Relaxed structures: Mg3Zn4O7

In Mg3Zn4O7, one O atom in 14 (site 3 of 4) was replaced by N, F or Cl. All runs used one cell of 28 atoms, in which the atoms and the lattice relaxed.

Mg3Zn4O7 (C2), relaxed in r2SCAN:
{"group": "C2", "cell": {"a": 10.137, "b": 4.562, "c": 7.225, "beta": 98.47}, "sites": [["Mg", "2a", 0, 0.7141, 0], ["Mg", "4c", 0.0724, 0.2125, 0.7139], ["O", "2b", 0, 0.9668, 0.5], ["O", "4c", 0.0692, 0.4637, 0.2137], ["O", "4c", 0.1418, 0.9644, 0.9282], ["O", "4c", 0.2141, 0.4639, 0.6432], ["Zn", "4c", 0.1425, 0.7136, 0.4282], ["Zn", "4c", 0.2138, 0.2164, 0.1428]]}

Mg3Zn4O7 (C2), relaxed in PBEsol:
{"group": "C2", "cell": {"a": 10.126, "b": 4.566, "c": 7.235, "beta": 98.58}, "sites": [["Mg", "2a", 0, 0.714, 0], ["Mg", "4c", 0.0729, 0.2123, 0.7137], ["O", "2b", 0, 0.9651, 0.5], ["O", "4c", 0.0695, 0.4634, 0.2142], ["O", "4c", 0.1424, 0.9645, 0.9286], ["O", "4c", 0.2147, 0.4652, 0.6429], ["Zn", "4c", 0.1424, 0.7135, 0.4281], ["Zn", "4c", 0.2137, 0.2165, 0.1429]]}

N substituting for O (site 3 of 4) in Mg3Zn4O7 (C2), 1 in 14, spin-polarized, relaxed in r2SCAN:
28
Lattice="5.1103 -2.2701 -0.0246 4.073 2.313 7.1672 -5.1147 -6.8188 -0.0254" pbc="T T T"
O -1.484 -4.704 0.481
O 3.57 -2.461 0.488
Zn -3.071 -5.792 0.979
Zn 2.016 -3.576 0.996
O 0.487 -2.432 1.521
N 0.537 -7.005 1.574
Mg -1.04 -3.572 2.035
Mg 3.973 -1.31 2.017
O 2.565 -4.681 2.54
O 2.512 -0.134 2.555
Zn 1.015 -5.837 3.042
Zn 0.978 -1.276 3.053
O -0.513 -4.665 3.577
O 4.576 -2.383 3.553
Zn -2.044 -5.818 4.059
Zn 3.045 -3.541 4.064
O 1.537 -6.958 4.591
O 1.521 -2.396 4.595
Mg 0.007 -3.548 5.095
Mg 5.114 -1.268 5.085
O 3.587 -4.686 5.585
O 3.6 -0.128 5.626
Zn 2.036 -5.805 6.104
Zn 2.048 -1.243 6.121
O 0.508 -4.676 6.622
O 5.594 -2.416 6.621
Mg 4.054 -3.537 7.085
Mg 4.083 1.022 7.158

N substituting for O (site 3 of 4) in Mg3Zn4O7 (C2), 1 in 14, spin-polarized, relaxed in PBEsol:
28
Lattice="5.084 -2.2644 -0.0447 4.0306 2.3223 7.1628 -5.1053 -6.84 -0.0025" pbc="T T T"
O -1.491 -4.727 0.488
O 3.538 -2.46 0.473
Zn -3.093 -5.795 0.989
Zn 1.998 -3.579 0.994
O 0.473 -2.437 1.528
N 0.497 -7.029 1.581
Mg -1.056 -3.584 2.044
Mg 3.947 -1.308 2.011
O 2.523 -4.686 2.541
O 2.473 -0.111 2.548
Zn 0.97 -5.86 3.02
Zn 0.955 -1.277 3.055
O -0.534 -4.683 3.589
O 4.527 -2.398 3.552
Zn -2.063 -5.828 4.078
Zn 3.006 -3.553 4.064
O 1.506 -6.949 4.587
O 1.498 -2.391 4.596
Mg -0.012 -3.557 5.104
Mg 5.08 -1.257 5.064
O 3.543 -4.689 5.587
O 3.56 -0.122 5.615
Zn 2 -5.807 6.113
Zn 2.022 -1.247 6.125
O 0.476 -4.684 6.638
O 5.56 -2.398 6.605
Mg 4.034 -3.538 7.091
Mg 4.039 1.031 7.154

F substituting for O (site 3 of 4) in Mg3Zn4O7 (C2), 1 in 14, relaxed in r2SCAN:
28
Lattice="5.1108 -2.3018 -0.0211 4.0607 2.3053 7.1905 -5.1048 -6.892 0.0089" pbc="T T T"
O -1.52 -4.755 0.519
O 3.593 -2.466 0.503
Zn -2.907 -6.037 0.959
Zn 2.024 -3.595 1.007
F 0.366 -7.066 1.463
O 0.481 -2.463 1.527
Mg -1.036 -3.608 2.054
Mg 4.004 -1.4 2.077
O 2.564 -4.751 2.544
O 2.551 -0.174 2.557
Zn 0.995 -1.333 3.081
Zn 1.083 -5.753 3.275
O -0.527 -4.727 3.599
O 4.603 -2.445 3.594
Zn 3.06 -3.594 4.109
Zn 3.062 0.974 4.109
O 1.525 -7.071 4.618
O 1.511 -2.468 4.627
Mg -0.026 -3.588 5.144
Mg 5.106 -1.313 5.125
O 3.585 -0.167 5.647
O 3.568 -4.752 5.657
Zn 2.025 -1.285 6.14
Zn 2.033 -5.912 6.166
O 0.462 -4.759 6.659
O 5.594 -2.458 6.661
Mg 4.052 -3.546 7.108
Mg 4.05 0.978 7.183

F substituting for O (site 3 of 4) in Mg3Zn4O7 (C2), 1 in 14, relaxed in PBEsol:
28
Lattice="5.1052 -2.3038 -0.0272 4.0477 2.3076 7.1942 -5.0993 -6.8982 0.0148" pbc="T T T"
O -1.526 -4.759 0.518
O 3.582 -2.467 0.496
Zn -2.901 -6.048 0.96
Zn 2.019 -3.595 1.006
F 0.375 -7.075 1.472
O 0.481 -2.465 1.53
Mg -1.042 -3.611 2.058
Mg 3.992 -1.401 2.077
O 2.553 -4.748 2.545
O 2.536 -0.166 2.56
Zn 0.989 -1.335 3.081
Zn 1.081 -5.752 3.285
O -0.534 -4.738 3.602
O 4.594 -2.456 3.593
Zn 3.052 -3.596 4.112
Zn 3.054 0.973 4.112
O 1.525 -7.074 4.618
O 1.509 -2.463 4.627
Mg -0.029 -3.59 5.147
Mg 5.099 -1.317 5.125
O 3.571 -0.17 5.645
O 3.553 -4.757 5.656
Zn 2.017 -1.287 6.144
Zn 2.024 -5.916 6.169
O 0.456 -4.764 6.665
O 5.588 -2.46 6.667
Mg 4.04 -3.551 7.115
Mg 4.034 0.978 7.185

Cl substituting for O (site 3 of 4) in Mg3Zn4O7 (C2), 1 in 14, relaxed in r2SCAN:
28
Lattice="5.1663 -2.322 -0.0191 4.1094 2.3292 7.2596 -5.1668 -6.967 0.0106" pbc="T T T"
O -1.539 -4.763 0.496
O 3.613 -2.557 0.5
Zn -2.792 -6.203 0.931
Zn 2.01 -3.667 0.995
O 0.488 -2.495 1.547
Cl 0.51 -7.134 1.575
Mg -1.052 -3.64 2.078
Mg 3.828 -1.617 2.177
O 2.608 -4.765 2.567
O 2.554 -0.211 2.609
Zn 0.962 -1.362 3.134
Zn 1.132 -5.692 3.433
O -0.549 -4.74 3.662
O 4.621 -2.515 3.689
Zn -2.062 -5.974 4.147
Zn 3.051 -3.656 4.168
O 1.577 -7.119 4.675
O 1.512 -2.494 4.694
Mg 5.187 -1.264 5.119
Mg -0.031 -3.626 5.23
O 3.592 -4.815 5.698
O 3.639 -0.157 5.683
Zn 2.041 -1.25 6.172
Zn 2.08 -6.007 6.252
O 0.495 -4.85 6.717
O 5.668 -2.418 6.655
Mg 4.044 -3.412 6.953
Mg 4.114 0.973 7.249

Cl substituting for O (site 3 of 4) in Mg3Zn4O7 (C2), 1 in 14, relaxed in PBEsol:
28
Lattice="5.1597 -2.3228 -0.0247 4.0973 2.3321 7.2592 -5.1599 -6.9687 0.013" pbc="T T T"
O -1.546 -4.762 0.496
O 3.602 -2.558 0.491
Zn -2.796 -6.198 0.937
Zn 2.004 -3.668 0.99
Cl 0.506 -7.139 1.577
O 0.491 -2.496 1.551
Mg -1.053 -3.642 2.081
Mg 3.805 -1.621 2.177
O 2.599 -4.76 2.564
O 2.541 -0.198 2.613
Zn 0.957 -1.359 3.132
Zn 1.128 -5.699 3.422
O -0.548 -4.749 3.663
O 4.614 -2.523 3.687
Zn -2.059 -5.974 4.152
Zn 3.043 -3.658 4.166
O 1.581 -7.113 4.671
O 1.515 -2.486 4.689
Mg 5.182 -1.262 5.113
Mg -0.028 -3.626 5.229
O 3.58 -4.819 5.691
O 3.627 -0.158 5.68
Zn 2.034 -1.249 6.172
Zn 2.073 -6.003 6.251
O 0.495 -4.848 6.722
O 5.661 -2.419 6.654
Mg 4.027 -3.41 6.948
Mg 4.103 0.976 7.249
